Relaxed structures: W3MoO12

In W3MoO12, every O atom was replaced by S or Se. Each began in the structure of W3MoO12, and the atoms and the lattice relaxed within its symmetry.

W3MoO12 (P4mm), unstable to distortion according to a learned potential, relaxed in PBEsol (VASP):
{"group": "P4mm", "cell": {"a": 7.525, "c": 3.937}, "sites": [["Mo", "1b", 0.5, 0.5, 0.0693], ["O", "1a", 0, 0, 0.5127], ["O", "1b", 0.5, 0.5, 0.5061], ["O", "2c", 0, 0.5, 0.4878], ["O", "4e", 0, 0.25, 0.0006], ["O", "4f", 0.2509, 0.5, 0.999], ["W", "1a", 0, 0, 0.0636], ["W", "2c", 0, 0.5, 0.9373]]}
